In4Ga4N3As5 (P3m1)

This crystal was built from In4Ga4P3As5 (P3m1; itself made from GaAs by substitution) by replacing P by N.

How was it computed?
The geometry is from PBE (VASP, 520 eV cutoff) under symmetry constraints. Values from the machine-learned potential MACE-MPA-0 follow a separate relaxation.

Computing times, on virtual CPUs of a shared server
Method | k-points | One run
PBE (VASP) | 9×9×1 | 6 min on 2 CPUs
MACE-MPA-0 | n/a | under 1 s on 1 CPU
One run is the wall time to compute the 16-atom cell from scratch, at fixed geometry with those k-points, plus any analysis of its bands, orbitals and charges, which differs between methods.

An atom moved by 1.1 Å as the cell relaxed, so its bonds may not be those that it was built with. A machine-learned potential finds that this structure, once disturbed, distorts and gains at least 78 meV per atom. The density of states is a broadened average over interpolated bands, and can be 20% or more from the value at the Fermi level itself.

Where are the atoms?
The crystal is trigonal (P3m1). Its primitive cell in extended XYZ format, in Å:
16
Lattice="4.0064 0 0 -2.0032 3.4697 0 0 0 24.9474" pbc="T T T"
N 0 0 6.619
N 2.003 1.157 8.75
N 0 0 10.816
Ga 2.003 1.157 6.871
Ga 0 0 8.888
Ga 0 0 14.763
Ga 0 0 21.955
As 2.003 1.157 3.267
As 2.003 1.157 13.927
As 0 0 17.283
As 2.003 1.157 21.103
As 0 0 24.444
In 0 0 4.399
In 2.003 1.157 11.166
In 2.003 1.157 18.427
In 2.003 1.157 0.615

What is known of its stability?
At 0 K, MACE-MPA-0 finds it unstable, with imaginary vibration at the zone centre (down to 40i cm⁻¹).

What does the calculation predict?
Property | PBE | MACE-MPA-0
Formation energy (eV/atom) | 0.018 | −0.045
Volume per atom (Å³) | 21.67 | 21.76
Density of states within 0.4 eV of E_F (states/eV per atom) | 0.09 | n/a

It has no band gap in PBE.